Relaxed structures: CaO2

Films of CaO2 with (100) faces were cut to different thicknesses. Each has the bulk's composition, and bare surfaces. The in-plane lattice was held at the bulk's, and all atoms relaxed.

The (100) surface of CaO2 (Pna21), 3.5 Å film, relaxed in HSE06 (VASP):
6
Lattice="3.5999 0 0 0 5.9 0 0 0 15.3665" pbc="T T F"
O 2.595 2.24 6.736
O 2.595 3.71 6.736
Ca 2.595 0.025 7.492
Ca 0.795 2.975 7.875
O 0.795 0.76 8.63
O 0.795 5.19 8.63

The (100) surface of CaO2 (Pna21), 3.5 Å film, relaxed in PBEsol (VASP):
6
Lattice="3.5758 0 0 0 5.8702 0 0 0 15.3665" pbc="T T F"
O 2.578 2.22 6.732
O 2.578 3.7 6.732
Ca 2.578 0.025 7.488
Ca 0.79 2.96 7.879
O 0.79 0.765 8.635
O 0.79 5.155 8.635

The (100) surface of CaO2 (Pna21), 3.5 Å film, relaxed in r2SCAN (VASP):
6
Lattice="3.5927 0 0 0 5.9169 0 0 0 15.3665" pbc="T T F"
O 2.59 2.237 6.732
O 2.59 3.73 6.732
Ca 2.59 0.025 7.476
Ca 0.793 2.983 7.89
O 0.793 0.771 8.635
O 0.793 5.195 8.635

The (100) surface of CaO2 (Pna21), 7.0 Å film, relaxed in HSE06 (VASP):
12
Lattice="3.5999 0 0 0 5.9 0 0 0 18.8745" pbc="T T F"
O 2.445 3.653 6.8
O 2.467 2.203 6.891
Ca 2.251 5.893 7.094
Ca 0.636 2.993 8.257
O 0.446 5.449 8.311
O 1.181 0.607 9.021
O 2.419 3.557 9.853
Ca 2.964 0.043 10.617
O 3.154 2.499 10.563
Ca 1.349 2.943 11.78
O 1.133 5.153 11.983
O 1.155 0.703 12.075

The (100) surface of CaO2 (Pna21), 7.0 Å film, relaxed in PBEsol (VASP):
12
Lattice="3.5758 0 0 0 5.8702 0 0 0 18.8745" pbc="T T F"
O 2.436 3.648 6.821
O 2.445 2.192 6.909
Ca 2.227 5.864 7.114
Ca 0.633 2.974 8.277
O 0.428 5.403 8.333
O 1.18 0.613 9.033
O 2.395 3.548 9.842
O 3.148 2.468 10.542
Ca 2.943 0.039 10.597
Ca 1.349 2.929 11.761
O 1.13 5.127 11.965
O 1.14 0.713 12.054

The (100) surface of CaO2 (Pna21), 7.0 Å film, relaxed in r2SCAN (VASP):
12
Lattice="3.5927 0 0 0 5.9169 0 0 0 18.8745" pbc="T T F"
O 2.444 3.676 6.806
O 2.457 2.204 6.894
Ca 2.239 5.908 7.096
Ca 0.632 2.996 8.272
O 0.434 5.449 8.334
O 1.189 0.626 9.031
O 2.404 3.584 9.844
O 3.159 2.491 10.541
Ca 2.961 0.037 10.603
Ca 1.354 2.95 11.779
O 1.136 5.163 11.98
O 1.149 0.717 12.068

The (100) surface of CaO2 (Pna21), 10.5 Å film, relaxed in HSE06 (VASP):
18
Lattice="3.5999 0 0 0 5.9 0 0 0 22.3825" pbc="T T F"
O 2.524 3.655 6.806
O 2.547 2.206 6.882
Ca 2.332 5.891 7.024
Ca 0.703 2.985 8.3
O 0.527 5.458 8.264
O 1.292 0.61 8.954
O 2.447 3.565 9.905
Ca 3.109 0.004 10.445
O 3.104 2.398 10.524
Ca 1.309 2.954 11.938
O 1.304 5.348 11.859
O 0.647 0.615 12.477
O 3.092 3.56 13.428
Ca 2.503 0.035 14.082
O 2.327 2.508 14.118
Ca 0.532 2.941 15.359
O 0.747 5.156 15.5
O 0.724 0.705 15.577

The (100) surface of CaO2 (Pna21), 10.5 Å film, relaxed in PBEsol (VASP):
18
Lattice="3.5758 0 0 0 5.8702 0 0 0 22.3825" pbc="T T F"
O 2.522 3.654 6.847
O 2.521 2.198 6.926
Ca 2.314 5.865 7.067
Ca 0.699 2.967 8.34
O 0.517 5.412 8.304
O 1.297 0.617 8.99
O 2.416 3.563 9.923
O 3.085 2.369 10.512
Ca 3.088 5.863 10.455
Ca 1.3 2.928 11.927
O 1.297 5.304 11.871
O 0.629 0.628 12.459
O 3.085 3.552 13.392
Ca 2.487 0.032 14.042
O 2.305 2.477 14.078
Ca 0.527 2.93 15.315
O 0.735 0.719 15.536
O 0.733 5.133 15.457

The (100) surface of CaO2 (Pna21), 10.5 Å film, relaxed in r2SCAN (VASP):
18
Lattice="3.5927 0 0 0 5.9169 0 0 0 22.3825" pbc="T T F"
O 2.532 3.677 6.819
O 2.536 2.208 6.905
Ca 2.324 5.906 7.036
Ca 0.701 2.989 8.324
O 0.521 5.455 8.288
O 1.301 0.623 8.978
O 2.43 3.602 9.916
O 3.099 2.391 10.5
Ca 3.103 5.914 10.451
Ca 1.307 2.956 11.932
O 1.302 5.35 11.882
O 0.634 0.644 12.467
O 3.097 3.582 13.404
Ca 2.497 0.031 14.058
O 2.318 2.496 14.094
Ca 0.528 2.948 15.347
O 0.739 5.166 15.477
O 0.736 0.719 15.563

The (100) surface of CaO2 (Pna21), 14.0 Å film, relaxed in HSE06 (VASP):
24
Lattice="3.5999 0 0 0 5.9 0 0 0 25.8904" pbc="T T F"
O 2.457 3.659 6.786
O 2.483 2.21 6.861
Ca 2.26 5.895 6.981
O 0.455 5.461 8.222
Ca 0.635 2.989 8.292
O 1.217 0.613 8.915
O 2.385 3.561 9.892
Ca 3.034 0.002 10.385
O 3.043 2.404 10.53
O 1.227 5.348 11.816
Ca 1.257 2.945 11.976
O 0.541 0.61 12.414
O 3.059 3.56 13.477
Ca 2.343 5.895 13.915
O 2.373 2.398 14.074
O 0.557 5.354 15.36
Ca 0.566 2.952 15.505
O 1.215 0.611 15.999
O 2.383 3.563 16.976
Ca 2.965 0.039 17.599
O 3.145 2.511 17.669
Ca 1.34 2.945 18.91
O 1.117 5.16 19.03
O 1.143 0.709 19.105

The (100) surface of CaO2 (Pna21), 14.0 Å film, relaxed in PBEsol (VASP):
24
Lattice="3.5758 0 0 0 5.8702 0 0 0 25.8904" pbc="T T F"
O 2.456 2.207 6.924
O 2.452 3.662 6.852
Ca 2.238 0.004 7.044
O 0.442 5.417 8.28
Ca 0.629 2.974 8.354
O 1.217 0.623 8.968
O 2.354 3.555 9.934
Ca 3.008 5.863 10.415
O 3.026 2.375 10.548
O 1.214 5.3 11.834
Ca 1.251 2.92 11.988
O 0.523 0.617 12.42
O 3.052 3.553 13.47
Ca 2.325 5.855 13.902
O 2.362 2.365 14.056
O 0.55 5.31 15.342
Ca 0.568 2.928 15.475
O 1.222 0.62 15.957
O 2.359 3.559 16.922
Ca 2.947 0.039 17.536
O 3.134 2.482 17.61
Ca 1.337 2.939 18.846
O 1.124 0.727 19.038
O 1.12 5.142 18.966

The (100) surface of CaO2 (Pna21), 14.0 Å film, relaxed in r2SCAN (VASP):
24
Lattice="3.5927 0 0 0 5.9169 0 0 0 25.8904" pbc="T T F"
O 2.452 3.683 6.817
O 2.464 2.213 6.89
Ca 2.242 5.914 7.004
Ca 0.623 2.994 8.328
O 0.44 5.459 8.257
O 1.216 0.629 8.947
O 2.36 3.592 9.916
Ca 3.019 5.914 10.402
O 3.034 2.396 10.525
O 1.216 5.346 11.833
Ca 1.253 2.948 11.981
O 0.529 0.63 12.422
O 3.064 3.589 13.468
Ca 2.34 5.906 13.91
O 2.377 2.387 14.057
O 0.558 5.354 15.365
Ca 0.574 2.955 15.489
O 1.233 0.634 15.974
O 2.376 3.587 16.944
Ca 2.97 0.035 17.562
O 3.153 2.5 17.634
Ca 1.351 2.955 18.886
O 1.129 5.172 19.001
O 1.141 0.725 19.073
